Computed properties of ScNi2Zn (P4/mmm)

This crystal was built from TiNi2Zn (P4/mmm) by replacing Ti by Sc.

Method
Our DFT code relaxed the cell in r2SCAN, with our DFT code's soft PAW datasets, plane waves to 500 eV, Gaussian smearing of 0.1 eV. A copy was also relaxed with the hybrid HSE06 (our DFT code) and PBEsol (our DFT code).

Computing times, on virtual CPUs of a shared AMD EPYC server
Method | k-points | One run
r2SCAN (our DFT code) | 12×12×6 | 34 s on 1 CPU
PBEsol (our DFT code) | 12×12×6 | 18 s on 1 CPU
MS0 (VASP) | 12×12×6 | not given
r2SCAN+rVV10 (our DFT code) | 12×12×6 | 43 s on 1 CPU
HSE06 (our DFT code) | 10×10×5 | 43 s on 2 CPUs
RPA@r2SCAN (VASP) | n/a | not given
One run is the wall time to compute the 4-atom cell from scratch, at fixed geometry with those k-points, plus any analysis of its bands, orbitals and charges, which differs between methods. The RPA's time for a cell covers about twenty starts of its program, on the primitive cell and several k-meshes, which count as one run.

The properties listed below are for a state with no moment on Ni. HSE06 tends to make a metal's bands too wide and its moments too large, so a GGA is often nearer to measurement. The density of states is a broadened average over interpolated bands, and can be 20% or more from the value at the Fermi level itself.

Properties
Property | Method and value
Formation energy (eV/atom) | r2SCAN gives −0.374, HSE06 gives −0.408, PBEsol gives −0.396
Volume per atom (Å³) | r2SCAN gives 13.53, HSE06 gives 13.73, PBEsol gives 13.30
Bulk modulus (GPa) | r2SCAN gives 135, HSE06 gives 128, PBEsol gives 138
Density of states at E_F (states/eV per atom) | r2SCAN gives 0.43, HSE06 gives 0.25, PBEsol gives 0.47
Shear modulus (GPa) | r2SCAN gives 48, HSE06 gives 50, PBEsol gives 47
Highest phonon at Γ (cm⁻¹) | HSE06 gives 300, PBEsol gives 295

It has no band gap in r2SCAN. It has none in HSE06 either.

Stability
At 0 K, PBEsol finds no imaginary vibration at the zone centre. The RPA's numerical error is about 5 meV per atom in a crystal with a clear gap and 15 in one without, or at times three times that, so it doesn't resolve smaller differences. Its formation energies count from magnetic elements whose own energies can be 0.1 to 0.2 eV per atom off. In RPA@r2SCAN (VASP), at the r2SCAN geometry, this crystal's formation energy from the elements is −0.371 eV/atom.

Structure
data_ScNi2Zn
_symmetry_space_group_name_H-M 'P4/mmm'
_symmetry_Int_Tables_number 123
_cell_length_a 3.109
_cell_length_b 3.109
_cell_length_c 5.599
_cell_angle_alpha 90
_cell_angle_beta 90
_cell_angle_gamma 90
loop_
_atom_site_label
_atom_site_fract_x
_atom_site_fract_y
_atom_site_fract_z
Sc1 0.5 0.5 0
Ni1 0 0 0.275
Zn1 0.5 0.5 0.5